Relaxed structures: Si4GeC3

In Si4GeC3, every Si atom was replaced by Ti, Sn, Ta or W. Each began in the structure of Si4GeC3, and the atoms and the lattice relaxed within its symmetry.

Sn4GeC3 (P-43m), relaxed in PBEsol (VASP):
{"group": "P-43m", "cell": {"a": 5.309}, "sites": [["C", "3c", 0, 0.5, 0.5], ["Ge", "1a", 0, 0, 0], ["Sn", "4e", 0.2692, 0.2692, 0.7308]]}
